Relaxed structures: GaN

In GaN, one Ga atom in 18 was replaced by B, Sn or Er. All runs used one cell of 36 atoms, in which the atoms and the lattice relaxed.

B substituting for Ga in GaN (P63mc), 1 in 18, relaxed in PBEsol (VASP):
{"group": "R3m", "cell": {"a": 9.44, "c": 15.391}, "sites": [["B", "3a", 0, 0, 0.9462], ["Ga", "3a", 0, 0, 0.2781], ["Ga", "3a", 0, 0, 0.6113], ["Ga", "9b", 0.1082, 0.2165, 0.7823], ["Ga", "9b", 0.109, 0.2181, 0.1078], ["Ga", "9b", 0.111, 0.5555, 0.1113], ["Ga", "18c", 0.006, 0.3378, 0.6119], ["N", "3a", 0, 0, 0.0531], ["N", "3a", 0, 0, 0.4033], ["N", "3a", 0, 0, 0.7357], ["N", "9b", 0.0956, 0.1911, 0.9104], ["N", "9b", 0.1109, 0.2219, 0.5699], ["N", "9b", 0.111, 0.222, 0.2354], ["N", "18c", 0.0011, 0.3319, 0.7382]]}

Sn substituting for Ga in GaN (P63mc), 1 in 18, relaxed in PBEsol (VASP):
{"group": "R3m", "cell": {"a": 9.622, "c": 15.716}, "sites": [["Ga", "3a", 0, 0, 0.612], ["Ga", "3a", 0, 0, 0.9448], ["Ga", "9b", 0.1075, 0.5537, 0.1141], ["Ga", "9b", 0.1084, 0.5542, 0.7754], ["Ga", "9b", 0.1109, 0.2218, 0.7785], ["Ga", "18c", 0.0033, 0.3337, 0.6121], ["N", "3a", 0, 0, 0.0708], ["N", "3a", 0, 0, 0.4121], ["N", "3a", 0, 0, 0.7373], ["N", "9b", 0.0981, 0.5491, 0.9004], ["N", "9b", 0.1109, 0.5554, 0.2381], ["N", "9b", 0.111, 0.5555, 0.5707], ["N", "18c", 0.0013, 0.3339, 0.4034], ["Sn", "3a", 0, 0, 0.2786]]}
